Relaxed structures: HfZrW4

In HfZrW4, one W atom in 16 was replaced by Cr, Nb or Ta. All runs used one cell of 24 atoms, in which the atoms and the lattice relaxed.

HfZrW4 (F-43m), relaxed in PBE (VASP):
{"group": "F-43m", "cell": {"a": 7.638}, "sites": [["Hf", "4c", 0.25, 0.25, 0.25], ["W", "16e", 0.125, 0.125, 0.625], ["Zr", "4a", 0, 0, 0]]}

Cr substituting for W in HfZrW4 (F-43m), 1 in 16, relaxed in PBE (VASP):
{"group": "R3m", "cell": {"a": 10.787, "c": 13.109}, "sites": [["Cr", "3a", 0, 0, 0.625], ["Hf", "3a", 0, 0, 0.2512], ["Hf", "9b", 0.1667, 0.3335, 0.5831], ["W", "9b", 0.0825, 0.1651, 0.7883], ["W", "9b", 0.165, 0.0825, 0.4617], ["W", "9b", 0.1667, 0.3334, 0.9583], ["W", "18c", 0.0828, 0.4161, 0.7917], ["Zr", "3a", 0, 0, 0.9989], ["Zr", "9b", 0, 0.5, 0.0001]]}

Nb substituting for W in HfZrW4 (F-43m), 1 in 16, relaxed in PBE (VASP):
{"group": "R3m", "cell": {"a": 10.804, "c": 13.278}, "sites": [["Hf", "3a", 0, 0, 0.2493], ["Hf", "9b", 0.1675, 0.3351, 0.5833], ["Nb", "3a", 0, 0, 0.625], ["W", "9b", 0, 0.5, 0.625], ["W", "9b", 0.0835, 0.1669, 0.7931], ["W", "9b", 0.1668, 0.0834, 0.4569], ["W", "18c", 0.0833, 0.4166, 0.7917], ["Zr", "3a", 0, 0, 0.0007], ["Zr", "9b", 0.0015, 0.5007, 0]]}

Ta substituting for W in HfZrW4 (F-43m), 1 in 16, relaxed in PBE (VASP):
{"group": "R3m", "cell": {"a": 10.802, "c": 13.294}, "sites": [["Hf", "3a", 0, 0, 0.2491], ["Hf", "9b", 0.1672, 0.3344, 0.5833], ["Ta", "3a", 0, 0, 0.6249], ["W", "9b", 0, 0.5, 0.625], ["W", "9b", 0.0835, 0.167, 0.7933], ["W", "9b", 0.1669, 0.0835, 0.4566], ["W", "18c", 0.0834, 0.4167, 0.7917], ["Zr", "3a", 0, 0, 0.0008], ["Zr", "9b", 0.0008, 0.5004, 0]]}
